LaPt2As (I-42d)

LaPt2As was derived from BaPt2As (I-42d) by replacing Ba by La.

Structure relaxed by r2SCAN in our DFT code. Relaxed separately: the hybrid HSE06 (our DFT code), PBEsol (our DFT code) and the machine-learned potential PET-MAD-S 1.6.

Computing times, on virtual CPUs of a shared Intel Xeon server
Method | k-points | One run
r2SCAN (our DFT code) | 7×7×7 | 3.4 min on 1 CPU
r2SCAN (VASP) | 7×7×7 | not given
PBEsol (our DFT code) | 7×7×7 | 2 min on 1 CPU
r2SCAN (our DFT code, second run) | 7×7×7 | 83 s on 1 CPU
r2SCAN-L (VASP) | 7×7×7 | not given
OFR2 (VASP) | 7×7×7 | not given
HSE06 (our DFT code) | 7×7×7 | 2.8 min on 12 CPUs
PET-MAD-S 1.6 | n/a | under 1 s on 1 CPU
One run is the wall time to compute the 8-atom cell from scratch, at fixed geometry with those k-points, plus any analysis of its bands, orbitals and charges, which differs between methods.

A machine-learned potential finds that this structure, once disturbed, distorts and gains at least 102 meV per atom. Spin-orbit coupling is left out of the properties listed below, though the crystal holds Pt.

The crystal is tetragonal (I-42d). Its primitive cell in extended XYZ format, in Å:
8
Lattice="0 -5.0336 0 -5.0336 0 0 2.5168 -2.5168 -7.783" pbc="T T T"
As 0 -2.517 -3.891
As -2.517 -2.517 0
La -2.517 -5.034 -3.891
La 0 0 0
Pt -1.258 -3.175 -1.946
Pt -0.658 -6.292 -5.837
Pt -3.775 -1.859 -1.946
Pt 0.658 -3.775 -5.837

Property | Method and value
Band gap (eV) | r2SCAN gives 0.07, HSE06 gives 0.08, PBEsol gives 0.00
Formation energy (eV/atom) | r2SCAN gives −0.918, HSE06 gives −0.975, PBEsol gives −0.706, PET-MAD-S 1.6 gives −0.884
Volume per atom (Å³) | r2SCAN gives 24.65, HSE06 gives 24.63, PBEsol gives 23.87, PET-MAD-S 1.6 gives 24.05
Highest TO phonon at Γ (cm⁻¹) | HSE06 gives 312, PBEsol gives 313, PET-MAD-S 1.6 gives 304

At 0 K, PBEsol finds it unstable, with imaginary vibration at the zone centre (down to 28i cm⁻¹).